Relaxed structures: BaTiO3

One point defect at a time was put into BaTiO3: O vacancy (site 5 of 5); Ti-on-Ba antisite (site 1 of 2). The perfect cell has 30 atoms. Its lattice was held, and the atoms relaxed.

BaTiO3 (C2221), relaxed in PBE (VASP):
{"group": "C222_1", "cell": {"a": 5.822, "b": 9.976, "c": 14.103}, "sites": [["Ba", "4b", 0, 0.0013, 0.75], ["Ba", "8c", 0.0184, 0.3348, 0.5966], ["O", "4b", 0, 0.4779, 0.25], ["O", "8c", 0.0008, 0.1639, 0.0804], ["O", "8c", 0.2257, 0.2536, 0.254], ["O", "8c", 0.247, 0.0823, 0.5807], ["O", "8c", 0.2493, 0.0851, 0.9189], ["Ti", "4a", 0.032, 0, 0.5], ["Ti", "8c", 0.0282, 0.3303, 0.3459]]}

A neutral O vacancy (site 5 of 5) in BaTiO3 (C2221), 30-atom cell, spin-polarized, relaxed in PBE (VASP):
{"group": "C2", "cell": {"a": 5.822, "b": 9.976, "c": 14.103, "beta": 90.0}, "sites": [["Ba", "2a", 0, 0.0016, 0], ["Ba", "2b", 0, 0.007, 0.5], ["Ba", "4c", 0, 0.3325, 0.3316], ["Ba", "4c", 0.0001, 0.6686, 0.8525], ["O", "2a", 0, 0.4882, 0], ["O", "4c", 0, 0.1687, 0.8271], ["O", "4c", 0, 0.8316, 0.6709], ["O", "4c", 0.2172, 0.7218, 0.5], ["O", "4c", 0.2261, 0.2578, 0], ["O", "4c", 0.2465, 0.5765, 0.664], ["O", "4c", 0.2465, 0.5765, 0.336], ["O", "4c", 0.2471, 0.92, 0.8308], ["O", "4c", 0.2471, 0.9199, 0.1692], ["Ti", "4c", 0, 0.6762, 0.3956], ["Ti", "4c", 0.0001, 0.0035, 0.7553], ["Ti", "4c", 0.0001, 0.3364, 0.907]]}

A neutral Ti-on-Ba antisite (site 1 of 2) in BaTiO3 (C2221), 30-atom cell, spin-polarized, relaxed in PBE (VASP):
30
Lattice="2.9112 -4.9882 0 2.9112 4.9882 0 0 0 14.1028" pbc="T T T"
Ba 2.97 1.628 1.134
O 1.599 -0.914 1.172
O 3.099 -3.409 1.286
O 4.527 -0.944 1.287
Ti 2.965 -1.692 2.073
Ba 0.294 -0.167 3.511
O 1.778 -2.577 3.575
O 3.142 -0.224 3.575
O 1.933 2.233 4.465
Ti 3.203 -1.822 4.935
Ti 3.566 1.301 4.858
O 2.463 -3.28 5.934
O 1.224 -0.72 5.915
O 4.087 -0.451 5.94
Ti 5.815 0.005 6.998
O 1.253 0.923 8.21
O 2.713 3.451 8.21
Ba 2.769 -1.584 8.347
O 4.215 0.923 8.294
Ti 2.81 1.719 9.049
Ba 5.668 0.087 10.511
O 2.751 0.253 10.574
O 4.047 2.507 10.573
O 4.325 -2.467 10.665
Ti 2.698 1.78 11.762
Ba 2.761 -1.586 12.637
O 1.417 0.83 13.006
O 2.899 3.352 13.012
O 4.395 0.818 13.076
Ti 5.776 0.026 14.009
